Relaxed structures: Nb5Si3

Biaxial strain was applied to Nb5Si3 in the (110) plane. Positive strain is tensile. The atoms and the rest of the lattice relaxed, so that the only stress is the imposed one.

Nb5Si3 (I4/mcm), relaxed in r2SCAN:
{"group": "I4/mcm", "cell": {"a": 6.586, "c": 11.882}, "sites": [["Nb", "4c", 0, 0, 0], ["Nb", "16l", 0.1664, 0.3336, 0.1487], ["Si", "4a", 0, 0, 0.25], ["Si", "8h", 0.1287, 0.3713, 0.5]]}

Nb5Si3 (I4/mcm), -1.2% biaxial strain in the (110) plane, relaxed in r2SCAN:
{"group": "Fmmm", "cell": {"a": 9.202, "b": 9.388, "c": 11.74}, "sites": [["Nb", "8e", 0.25, 0.25, 0], ["Nb", "16m", 0, 0.1662, 0.3516], ["Nb", "16n", 0.1663, 0, 0.1494], ["Si", "8f", 0.25, 0.25, 0.25], ["Si", "8g", 0.1291, 0, 0.5], ["Si", "8h", 0, 0.1282, 0]]}

Nb5Si3 (I4/mcm), -1.2% biaxial strain in the (110) plane, relaxed in PBEsol:
{"group": "Fmmm", "cell": {"a": 9.149, "b": 9.336, "c": 11.667}, "sites": [["Nb", "8e", 0.25, 0.25, 0], ["Nb", "16m", 0, 0.1658, 0.3512], ["Nb", "16n", 0.1658, 0, 0.1499], ["Si", "8f", 0.25, 0.25, 0.25], ["Si", "8g", 0.1298, 0, 0.5], ["Si", "8h", 0, 0.1289, 0]]}

Nb5Si3 (I4/mcm), -2.4% biaxial strain in the (110) plane, relaxed in r2SCAN:
{"group": "Fmmm", "cell": {"a": 9.09, "b": 9.465, "c": 11.598}, "sites": [["Nb", "8e", 0.25, 0.25, 0], ["Nb", "16m", 0, 0.166, 0.1481], ["Nb", "16n", 0.1662, 0, 0.35], ["Si", "8f", 0.25, 0.25, 0.25], ["Si", "8g", 0.1294, 0, 0], ["Si", "8h", 0, 0.1278, 0.5]]}

Nb5Si3 (I4/mcm), -2.4% biaxial strain in the (110) plane, relaxed in PBEsol:
{"group": "Fmmm", "cell": {"a": 9.038, "b": 9.414, "c": 11.525}, "sites": [["Nb", "8e", 0.25, 0.25, 0], ["Nb", "16m", 0, 0.1655, 0.1486], ["Nb", "16n", 0.1657, 0, 0.3494], ["Si", "8f", 0.25, 0.25, 0.25], ["Si", "8g", 0.1303, 0, 0], ["Si", "8h", 0, 0.1285, 0.5]]}

Nb5Si3 (I4/mcm), -3.6% biaxial strain in the (110) plane, relaxed in r2SCAN:
{"group": "Fmmm", "cell": {"a": 8.978, "b": 9.547, "c": 11.455}, "sites": [["Nb", "8e", 0.25, 0.25, 0], ["Nb", "16m", 0, 0.1657, 0.3521], ["Nb", "16n", 0.166, 0, 0.1507], ["Si", "8f", 0.25, 0.25, 0.25], ["Si", "8g", 0.1298, 0, 0.5], ["Si", "8h", 0, 0.1276, 0]]}

Nb5Si3 (I4/mcm), -3.6% biaxial strain in the (110) plane, relaxed in PBEsol:
{"group": "Fmmm", "cell": {"a": 8.927, "b": 9.497, "c": 11.383}, "sites": [["Nb", "8e", 0.25, 0.25, 0], ["Nb", "16m", 0, 0.1651, 0.1484], ["Nb", "16n", 0.1654, 0, 0.3487], ["Si", "8f", 0.25, 0.25, 0.25], ["Si", "8g", 0.1307, 0, 0], ["Si", "8h", 0, 0.1282, 0.5]]}

Nb5Si3 (I4/mcm), -3.6% biaxial strain in the (110) plane, other dimensions held, relaxed in r2SCAN:
{"group": "Fmmm", "cell": {"a": 8.978, "b": 9.314, "c": 11.455}, "sites": [["Nb", "8e", 0.25, 0.25, 0], ["Nb", "16m", 0, 0.1657, 0.3513], ["Nb", "16n", 0.1659, 0, 0.1504], ["Si", "8f", 0.25, 0.25, 0.25], ["Si", "8g", 0.1296, 0, 0.5], ["Si", "8h", 0, 0.1279, 0]]}

Nb5Si3 (I4/mcm), -3.6% biaxial strain in the (110) plane, other dimensions held, relaxed in PBEsol:
{"group": "Fmmm", "cell": {"a": 8.927, "b": 9.26, "c": 11.383}, "sites": [["Nb", "8e", 0.25, 0.25, 0], ["Nb", "16m", 0, 0.1652, 0.1492], ["Nb", "16n", 0.1654, 0, 0.349], ["Si", "8f", 0.25, 0.25, 0.25], ["Si", "8g", 0.1304, 0, 0], ["Si", "8h", 0, 0.1286, 0.5]]}
